Relaxed structures: Si5C3Ge2

Biaxial strain was applied to Si5C3Ge2 in the (0001) plane. Positive strain is tensile. Indices refer to the conventional cell of the ordered crystal (R3m). The atoms and the rest of the lattice relaxed, so that the only stress is the imposed one.

Si5C3Ge2 (R3m), -1% biaxial strain in the (0001) plane, relaxed in PBEsol (Quantum ESPRESSO):
{"group": "R3m", "cell": {"a": 3.21, "c": 44.719}, "sites": [["C", "3a", 0, 0, 0.0059], ["C", "3a", 0, 0, 0.1997], ["C", "3a", 0, 0, 0.3948], ["Ge", "3a", 0, 0, 0.6064], ["Ge", "3a", 0, 0, 0.8009], ["Si", "3a", 0, 0, 0.0486], ["Si", "3a", 0, 0, 0.2422], ["Si", "3a", 0, 0, 0.4369], ["Si", "3a", 0, 0, 0.6601], ["Si", "3a", 0, 0, 0.8545]]}

Si5C3Ge2 (R3m), -0.5% biaxial strain in the (0001) plane, relaxed in PBEsol (Quantum ESPRESSO):
{"group": "R3m", "cell": {"a": 3.226, "c": 44.636}, "sites": [["C", "3a", 0, 0, 0.6052], ["C", "3a", 0, 0, 0.8003], ["C", "3a", 0, 0, 0.9941], ["Ge", "3a", 0, 0, 0.1992], ["Ge", "3a", 0, 0, 0.3937], ["Si", "3a", 0, 0, 0.1455], ["Si", "3a", 0, 0, 0.3398], ["Si", "3a", 0, 0, 0.563], ["Si", "3a", 0, 0, 0.7577], ["Si", "3a", 0, 0, 0.9513]]}

Si5C3Ge2 (R3m), +0.5% biaxial strain in the (0001) plane, relaxed in PBEsol (Quantum ESPRESSO):
{"group": "R3m", "cell": {"a": 3.258, "c": 44.328}, "sites": [["C", "3a", 0, 0, 0.0057], ["C", "3a", 0, 0, 0.1997], ["C", "3a", 0, 0, 0.3948], ["Ge", "3a", 0, 0, 0.6059], ["Ge", "3a", 0, 0, 0.8005], ["Si", "3a", 0, 0, 0.0488], ["Si", "3a", 0, 0, 0.2426], ["Si", "3a", 0, 0, 0.4374], ["Si", "3a", 0, 0, 0.6601], ["Si", "3a", 0, 0, 0.8544]]}

Si5C3Ge2 (R3m), +1% biaxial strain in the (0001) plane, relaxed in PBEsol (Quantum ESPRESSO):
{"group": "R3m", "cell": {"a": 3.274, "c": 44.16}, "sites": [["C", "3a", 0, 0, 0.6051], ["C", "3a", 0, 0, 0.8003], ["C", "3a", 0, 0, 0.9944], ["Ge", "3a", 0, 0, 0.1996], ["Ge", "3a", 0, 0, 0.3943], ["Si", "3a", 0, 0, 0.1455], ["Si", "3a", 0, 0, 0.34], ["Si", "3a", 0, 0, 0.5624], ["Si", "3a", 0, 0, 0.7572], ["Si", "3a", 0, 0, 0.9512]]}

Si5C3Ge2 (R3m), +1% biaxial strain in the (0001) plane, other dimensions held, relaxed in PBEsol (Quantum ESPRESSO):
{"group": "R3m", "cell": {"a": 3.274, "c": 44.491}, "sites": [["C", "3a", 0, 0, 0.6051], ["C", "3a", 0, 0, 0.8002], ["C", "3a", 0, 0, 0.9943], ["Ge", "3a", 0, 0, 0.1996], ["Ge", "3a", 0, 0, 0.3942], ["Si", "3a", 0, 0, 0.1456], ["Si", "3a", 0, 0, 0.34], ["Si", "3a", 0, 0, 0.5625], ["Si", "3a", 0, 0, 0.7573], ["Si", "3a", 0, 0, 0.9512]]}
